Relaxed structures: FeB4

The amount of P in FeB4 was varied, by putting it in place of one B atom (6-fold site) in cells of 20 and 10 atoms. In each cell the atoms and the lattice relaxed.

FeB4 (Pnnm), relaxed in rSCAN (VASP):
{"group": "Pnnm", "cell": {"a": 4.51, "b": 5.248, "c": 2.996}, "sites": [["B", "4g", 0.163, 0.873, 0.5], ["B", "4g", 0.2478, 0.1871, 0.5], ["Fe", "2d", 0, 0.5, 0.5]]}

P substituting for B (6-fold site) in FeB4 (Pnnm), 6.25% P, relaxed in PBE (VASP):
20
Lattice="-4.7026 -0.0095 -3.0098 4.7026 0.0095 -3.0098 -0.011 -5.3348 -3.0098" pbc="T T T"
B -0.709 -4.691 -7.525
B 1.171 -4.334 -7.525
Fe -0.064 -2.737 -7.525
Fe 2.405 -5.311 -6.069
Fe -2.298 -5.321 -5.971
B -1.17 -3.672 -6.03
B 1.65 -3.344 -6.015
B -1.643 -2.019 -6.015
B 1.196 -1.687 -5.948
B -0.883 -4.64 -4.515
B 1.296 -4.189 -4.515
Fe -0.091 -2.653 -4.515
B -1.188 -0.995 -4.515
B 0.711 -0.689 -4.515
B 1.196 -1.687 -3.082
B -1.17 -3.672 -3
B 1.65 -3.344 -3.014
B -1.643 -2.019 -3.014
B -1.253 -1.029 -1.505
P 0.718 -0.65 -1.505

P substituting for B (6-fold site) in FeB4 (Pnnm), 6.25% P, relaxed in LDA (CP2K):
20
Lattice="-4.6041 -0.0049 -2.965 4.6041 0.0049 -2.965 -0.0057 -5.2808 -2.965" pbc="T T T"
B -0.698 -4.644 -7.412
B 1.149 -4.29 -7.412
Fe -0.052 -2.7 -7.412
Fe 2.35 -5.26 -5.975
Fe -2.254 -5.265 -5.885
B -1.142 -3.635 -5.94
B 1.613 -3.308 -5.929
B -1.601 -2.002 -5.927
B 1.173 -1.674 -5.856
B -0.846 -4.594 -4.447
B 1.26 -4.152 -4.447
Fe -0.081 -2.624 -4.447
B -1.162 -0.985 -4.447
B 0.698 -0.674 -4.447
B -1.142 -3.635 -2.955
B 1.613 -3.308 -2.966
B -1.601 -2.002 -2.968
B 1.173 -1.674 -3.039
B -1.229 -1.016 -1.482
P 0.716 -0.646 -1.482

P substituting for B (6-fold site) in FeB4 (Pnnm), 12.5% P, spin-polarized, relaxed in PBE (VASP):
10
Lattice="0 0 2.9866 5.1183 0.4693 0 0.5478 5.4763 0" pbc="T T T"
Fe 2.835 0.414 0
B 1.547 2.031 0
B 3.525 2.342 0
B 2.277 3.721 0
B 4.071 3.995 0
B 1.36 1.053 1.493
B 3.9 1.274 1.493
Fe 5.017 2.871 1.493
P 1.477 4.598 1.493
B 4.609 4.926 1.493

P substituting for B (6-fold site) in FeB4 (Pnnm), 12.5% P, spin-polarized, relaxed in rSCAN (VASP) (doubtful):
10
Lattice="0 0 2.951 5.1388 0.4868 0 0.5687 5.4783 0" pbc="T T T"
Fe 2.872 0.446 0
B 1.552 2.024 0
B 3.567 2.364 0
B 2.27 3.704 0
B 4.059 4.015 0
B 1.367 1.019 1.475
B 3.949 1.309 1.475
Fe 5.058 2.905 1.475
P 1.48 4.603 1.475
B 4.65 4.94 1.475
